Trigonal PbCd5Te6 from first principles

PbCd5Te6 was modelled from PbCd5Se6 (R3; itself made from CdSe by substitution) by replacing Se by Te.

We optimised the atoms and lattice with plane-wave HSE06 in our DFT code, keeping the symmetry. For comparison we relaxed it with r2SCAN (our DFT code) and the machine-learned potential SevenNet-0.

Computing times, on virtual CPUs of a shared AMD EPYC server
Method | k-points | One run
HSE06 (our DFT code) | 2×2×2 | 41 s on 2 CPUs
r2SCAN (our DFT code) | 4×4×4 | 58 s on 2 CPUs
mBJ (VASP) | 4×4×4 | not given
M05-2X (VASP) | 2×2×2 | not given
SevenNet-0 | n/a | under 1 s on 1 CPU
One run is the wall time to compute the 12-atom cell from scratch, at fixed geometry with those k-points, plus any analysis of its bands, orbitals and charges, which differs between methods. Semilocal runs correct the energies, forces and stresses of HSE06 (our DFT code) for a coarse k-mesh, and a single run's time leaves them out.

Spin-orbit coupling is left out of the properties listed below, though the crystal holds Pb and Te. The HSE06 k-mesh is coarse, which can put its gap about 0.05 eV off.

data_PbCd5Te6
_symmetry_space_group_name_H-M 'R3'
_symmetry_Int_Tables_number 146
_cell_length_a 8.224
_cell_length_b 8.224
_cell_length_c 22.878
_cell_angle_alpha 90
_cell_angle_beta 90
_cell_angle_gamma 120
loop_
_atom_site_label
_atom_site_fract_x
_atom_site_fract_y
_atom_site_fract_z
Te1 0.2984 0.3293 0.0432
Te2 0 0 0.869
Te3 0 0 0.5375
Te4 0 0 0.2099
Cd1 0.3254 0.3293 0.1671
Cd2 0 0 0.3343
Cd3 0 0 0.9938
Pb1 0 0 0.673

Band gap (eV): HSE06 gives 1.10, r2SCAN gives 0.81
Formation energy (eV/atom): HSE06 gives −0.521, r2SCAN gives −0.498, SevenNet-0 gives −0.456
Volume per atom (Å³): HSE06 gives 37.22, r2SCAN gives 37.09, SevenNet-0 gives 38.12
Bulk modulus (GPa): SevenNet-0 gives 33

In HSE06 the gap is indirect. M05-2X typically makes a semiconductor's gap 2.1 eV too wide. The hybrid M05-2X in the program VASP disagrees on the band gap, giving 3.31 eV. Local-orbital LDA in the program CP2K disagrees on the band gap, giving 0.35 eV.

At 0 K, HSE06 finds no imaginary vibration at the zone centre, though PBEsol in our DFT code finds a vibration that is very soft or unstable.